Monoclinic CuScW2O8 from first principles

CuScW2O8 was built from CuGaW2O8 (P2; itself made from ZnWO4 by substitution) by replacing Ga by Sc.

How was it computed?
PBEsol: plane-wave DFT (Quantum ESPRESSO), gave the structure
PBE+U: local-orbital DFT (SIESTA; U = 5 eV on Cu 3d), relaxed for itself
MACE-MPA-0: machine-learned potential, relaxed for itself

Computing times, on virtual CPUs of a shared server
Method | k-points | One run
PBEsol (Quantum ESPRESSO) | 6×5×5 | 5.1 min on 8 CPUs
PBE+U (SIESTA) | 6×5×5 | not given
MACE-MPA-0 | n/a | 1.2 s on 1 CPU
One run is the wall time to compute the 12-atom cell from scratch, at fixed geometry with those k-points, plus any analysis of its bands, orbitals and charges, which differs between methods.

Spin-orbit coupling is left out of the properties listed below, though the crystal holds W.

Where are the atoms?
data_CuScW2O8
_symmetry_space_group_name_H-M 'P2'
_symmetry_Int_Tables_number 3
_cell_length_a 4.754
_cell_length_b 5.728
_cell_length_c 4.964
_cell_angle_alpha 90
_cell_angle_beta 90.85
_cell_angle_gamma 90
loop_
_atom_site_label
_atom_site_fract_x
_atom_site_fract_y
_atom_site_fract_z
O1 0.2213 0.1093 0.1824
O2 0.2093 0.894 0.6855
O3 0.2529 0.3693 0.6519
O4 0.259 0.6232 0.1467
Cu1 0.5 0.6795 0.5
Sc1 0.5 0.3385 0
W1 0 0.1695 0.5
W2 0 0.8211 0

Sc has 6 O at 2.08 to 2.13 Å; Cu has 6 O at 2.08 to 2.27 Å; W has 6 O at 1.82 to 2.15 Å.

What does the calculation predict?
Method | Band gap (eV) | Formation energy (eV/atom) | Volume per atom (Å³) | Bulk modulus (GPa)
PBEsol | 0.89 | −2.269 | 11.26 | n/a
PBE+U | 1.28 | n/a | 11.87 | n/a
MACE-MPA-0 | n/a | n/a | 12.07 | 121

In PBEsol the gap is indirect; the valence edge is mainly Cu d; the conduction edge is mainly W d.

What is known of its stability?
At 0 K, MACE-MPA-0 finds no imaginary vibration in a supercell of 48 atoms.